Relaxed structures: CaFeO3

One point defect at a time was put into CaFeO3: O vacancy (4-fold site); H interstitial. The perfect cell has 40 atoms. Its lattice was held, and the atoms relaxed.

CaFeO3 (Pnma), spin-polarized, relaxed in r2SCAN:
{"group": "Pnma", "cell": {"a": 5.32, "b": 7.479, "c": 5.286}, "sites": [["Ca", "4c", 0.0362, 0.25, 0.5067], ["Fe", "4a", 0, 0, 0], ["O", "4c", 0.0105, 0.75, 0.9359], ["O", "8d", 0.2152, 0.5335, 0.2849]]}

CaFeO3 (Pnma), spin-polarized, relaxed in PBEsol:
{"group": "Pnma", "cell": {"a": 5.259, "b": 7.4, "c": 5.225}, "sites": [["Ca", "4c", 0.0369, 0.25, 0.5066], ["Fe", "4a", 0, 0, 0], ["O", "4c", 0.009, 0.75, 0.9377], ["O", "8d", 0.2149, 0.5325, 0.2854]]}

A neutral O vacancy (4-fold site) in CaFeO3 (Pnma), 40-atom cell, spin-polarized, relaxed in r2SCAN:
39
Lattice="5.2855 5.3202 -0.0541 -5.2855 5.3202 0.0541 -5.2089 0 7.5324" pbc="T T T"
O 3.72 4.133 0.092
O -1.171 6.917 0.144
Fe -2.675 7.985 0.136
O -1.158 1.534 0.288
O -1.525 4.148 0.288
O -3.016 2.59 1.829
Ca 2.69 5.497 1.81
Ca -0.051 8.172 1.82
Ca -0.05 2.852 1.92
O -4.948 5.261 1.918
O 0.338 5.261 1.868
Ca -2.595 5.497 1.929
O -3.015 7.91 1.972
O -1.125 6.854 3.475
O -1.492 9.468 3.483
O -1.135 1.597 3.62
O -1.53 4.133 3.625
Fe -2.639 2.665 3.658
Fe -5.253 5.305 3.806
Fe 0.058 5.337 3.756
Fe -2.604 7.976 3.784
O -3.726 6.487 4.04
O -3.652 1.196 4.099
O -4.036 3.757 4.109
O -4.074 9.113 4.058
Ca -2.601 5.243 5.636
O -0.261 5.412 5.612
O -2.227 8.001 5.632
Ca -5.21 2.471 5.663
Ca -7.899 5.058 5.69
O -5.561 5.34 5.666
Ca -5.092 7.756 5.661
O -4.004 3.757 7.192
O -8.906 6.516 7.248
O -4.042 9.113 7.244
O -3.693 6.487 7.255
Fe -5.189 0.017 7.515
Fe -5.215 5.305 7.519
Fe -2.566 7.976 7.487

A neutral O vacancy (4-fold site) in CaFeO3 (Pnma), 40-atom cell, spin-polarized, relaxed in PBEsol:
39
Lattice="5.2249 5.2587 -0.0535 -5.2249 5.2587 0.0535 -5.1491 0 7.4528" pbc="T T T"
O 3.717 4.098 0.072
O -1.142 6.795 0.133
Fe -2.642 7.89 0.13
O -1.12 1.488 0.274
O -1.478 4.118 0.268
O -2.939 2.584 1.812
Ca 2.671 5.426 1.793
Ca -0.039 8.073 1.808
Ca -0.039 2.814 1.893
O -4.903 5.209 1.896
O 0.322 5.209 1.851
Ca -2.554 5.426 1.906
O -2.938 7.843 1.948
O -1.087 6.747 3.448
O -1.445 9.377 3.462
O -1.107 1.536 3.59
Fe -2.606 2.632 3.624
O -1.472 4.098 3.605
Fe 0.054 5.271 3.718
Fe -2.578 7.884 3.743
Fe -5.189 5.246 3.765
O -3.652 1.162 4.033
O -4.014 3.747 4.04
O -3.715 6.395 3.98
O -4.054 9.034 4.005
Ca -5.169 2.456 5.603
Ca -7.815 5.002 5.63
Ca -2.573 5.189 5.576
O -5.497 5.267 5.606
O -0.259 5.357 5.553
Ca -5.053 7.668 5.602
O -2.227 7.893 5.573
O -3.982 3.747 7.142
O -8.845 6.42 7.195
O -3.682 6.395 7.196
O -4.022 9.034 7.178
Fe -5.133 0.012 7.434
Fe -5.152 5.246 7.441
Fe -2.54 7.884 7.41

A neutral H interstitial in CaFeO3 (Pnma), 40-atom cell, spin-polarized, relaxed in r2SCAN:
41
Lattice="5.2855 5.3202 -0.0541 -5.2855 5.3202 0.0541 -5.2089 0 7.5324" pbc="T T T"
Fe -2.639 2.709 0.133
O 3.764 4.163 0.193
O -1.137 6.859 0.249
O -1.141 1.552 0.287
O -1.535 4.171 0.284
O 0.382 5.281 1.823
Ca 2.706 5.529 1.807
O -3.009 7.913 1.834
Ca -0.03 8.209 1.843
O -3.008 2.593 1.924
Ca -0.03 2.888 1.854
O -4.903 5.281 1.919
Ca -2.579 5.529 1.888
O -1.108 6.873 3.432
O -1.502 9.491 3.443
O -1.104 1.539 3.47
O -1.488 4.163 3.48
Fe -2.603 8.029 3.616
Fe 0.026 5.336 3.707
Fe -2.609 2.643 3.759
Fe -5.224 5.345 3.783
O -3.723 1.15 4.023
O -4.095 3.792 4.037
O -4.093 9.11 4.004
O -3.657 6.512 4.089
Ca -5.138 2.436 5.64
O -2.236 2.675 5.611
Ca -2.62 4.978 5.614
O -5.581 5.385 5.645
O -0.295 5.375 5.591
H -2.787 7.299 5.616
Ca -5.237 7.821 5.641
O -2.178 8.058 5.61
Ca -7.92 5.139 5.669
O -4.062 3.792 7.221
O -3.625 6.512 7.161
O -8.976 6.47 7.282
O -4.059 9.11 7.255
Fe -2.571 2.643 7.469
Fe -5.186 5.345 7.499
Fe 0.065 5.336 7.467

A neutral H interstitial in CaFeO3 (Pnma), 40-atom cell, spin-polarized, relaxed in PBEsol:
41
Lattice="5.2249 5.2587 -0.0535 -5.2249 5.2587 0.0535 -5.1491 0 7.4528" pbc="T T T"
Fe -2.598 2.679 0.125
O -1.482 4.146 0.248
O 3.742 4.125 0.176
O -1.104 6.77 0.237
O -1.115 1.522 0.262
Ca -0.015 2.853 1.831
O 0.366 5.233 1.801
Ca 2.683 5.464 1.787
O -2.939 7.841 1.822
Ca -0.015 8.112 1.827
O -2.938 2.582 1.895
O -4.859 5.233 1.903
Ca -2.541 5.464 1.869
O -1.071 1.512 3.442
O -1.083 6.78 3.418
O -1.449 9.404 3.44
O -1.45 4.125 3.458
Fe -2.562 7.937 3.585
Fe -2.576 2.615 3.708
Fe -5.169 5.282 3.745
Fe 0.036 5.272 3.66
O -4.05 9.021 3.942
O -3.696 1.127 3.956
O -4.061 3.765 3.98
O -3.641 6.42 4.039
O -0.273 5.293 5.531
Ca -5.087 2.4 5.581
O -2.248 2.619 5.552
Ca -2.583 4.91 5.555
Ca -7.834 5.09 5.609
O -5.517 5.333 5.585
H -2.847 7.179 5.558
Ca -5.204 7.746 5.582
O -2.203 7.937 5.551
O -3.609 6.42 7.093
O -4.028 3.765 7.16
O -8.887 6.385 7.23
O -4.017 9.021 7.198
Fe -5.151 0.013 7.45
Fe -2.538 2.615 7.401
Fe -5.131 5.282 7.418
